Computed properties of CaSnCl6 (P312)

This crystal was derived from MgSnF6 (P312) by replacing F by Cl, then replacing Mg by Ca.

How was it computed?
PBEsol: plane-wave DFT (VASP), gave the structure
HSE06: hybrid DFT (VASP), at the PBEsol geometry
MACE-MPA-0: machine-learned potential, relaxed for itself
r2SCAN: meta-GGA DFT (GPAW), relaxed for itself

Computing times, on virtual CPUs of a shared Intel Xeon server
Method | k-points | One run
PBEsol (VASP) | 5×5×4 | not given
r2SCAN (GPAW) | 5×5×4 | 2.9 min on 4 CPUs
mTASK (VASP) | 5×5×4 | not given
HSE06 (VASP) | 3×3×3 | not given
N12-SX (VASP) | 3×3×3 | not given
MACE-MPA-0 | n/a | under 1 s on 1 CPU
One run is the wall time to compute the 8-atom cell from scratch, at fixed geometry with those k-points, plus any analysis of its bands, orbitals and charges, which differs between methods.

Where are the atoms?
The crystal is trigonal (P312). Its primitive cell in extended XYZ format, in Å:
8
Lattice="6.3355 0 0 -3.1677 5.4867 0 0 0 5.9622" pbc="T T T"
Cl -1.084 1.959 1.584
Cl 2.013 3.568 1.584
Cl -0.929 5.446 1.584
Cl 0.929 5.446 4.378
Cl 1.084 1.959 4.378
Cl -2.013 3.568 4.378
Ca 0 0 0
Sn 0 3.658 2.981

Ca has 6 Cl at 2.74 Å; Sn has 6 Cl at 2.45 Å.

What does the calculation predict?
Property | PBEsol | HSE06 | MACE-MPA-0 | r2SCAN
Band gap (eV) | 2.52 | 3.95 | n/a | 3.11
Formation energy (eV/atom) | −1.495 | n/a | −1.560 | −1.705
Volume per atom (Å³) | 25.91 | n/a | 28.00 | 26.39
Mean static permittivity | 7.8 | n/a | n/a | n/a
Bulk modulus (GPa) | 25 | n/a | 18 | 27
Mean electronic permittivity | 3.43 | n/a | n/a | n/a
Shear modulus (GPa) | 12 | n/a | 10 | 13
Debye temperature from elasticity (K) | 222 | n/a | 204 | 237

In PBEsol the gap is nearly direct; the valence edge is mainly Cl p; the conduction edge is mainly Cl p and Sn s.

What is known of its stability?
At 0 K, PBEsol finds no imaginary vibration at the zone centre.